PbGe2SiO8 (Pmmm)

This crystal was modelled from SnGe2SiO8 (Pmmm; itself made from SiO2 by substitution) by replacing Sn by Pb.

How was it computed?
The DFT code relaxed the cell in PBE, with the DFT code's soft PAW datasets, plane waves to 420 eV, Gaussian smearing of 0.02 eV. That geometry also served for the hybrid HSE06. A copy was also relaxed with the machine-learned potential SevenNet-l3i5.

Computing times, on virtual CPUs of a shared Intel Xeon (Granite Rapids) server
Method | k-points | One run
PBE | 8×4×4 | 49 s on 1 CPU
r2SCAN | 8×4×4 | 36 s on 1 CPU
HSE06 | 5×2×2 | 2 min on 1 CPU
SevenNet-l3i5 | n/a | under 1 s on 1 CPU
One run is the wall time to compute the 12-atom cell from scratch, at fixed geometry with those k-points, plus any analysis of its bands, orbitals and charges, which differs between methods.

A machine-learned potential finds that this structure, once disturbed, distorts and gains at least 26 meV per atom. Spin-orbit coupling is left out of the properties listed below, though the crystal holds Pb.

Where are the atoms?
The crystal is orthorhombic, Pmmm (No. 47), with a = 2.964 Å, b = 6.549 Å, c = 6.571 Å. Its sites are O 2m (0, 0.300, 0), 2t (1/2, 1/2, 0.280), 2n (0, 0.176, 1/2), 2s (1/2, 0, 0.179); Si 1a (0, 0, 0); Ge 1f (1/2, 1/2, 0), 1d (1/2, 0, 1/2); Pb 1g (0, 1/2, 1/2). Si has 6 O at 1.89 to 1.96 Å; Ge has 6 O at 1.84 to 2.11 Å; Pb has 6 O at 2.07 to 2.12 Å.

What does the calculation predict?
Property | Method and value
Band gap (eV) | PBE gives 0.13, HSE06 gives 1.73
Formation energy (eV/atom) | PBE gives −1.421, SevenNet-l3i5 gives −1.445
Volume per atom (Å³) | PBE gives 10.63, SevenNet-l3i5 gives 10.55
Highest TO phonon at Γ (cm⁻¹) | PBE gives 829, SevenNet-l3i5 gives 832

The PBE gap is so narrow that the bands may be crossed or inverted.

What is known of its stability?
At 0 K, PBE finds it unstable, with imaginary vibration at the zone centre (down to 88i cm⁻¹), though r2SCAN in a DFT program finds no imaginary vibration at the zone centre.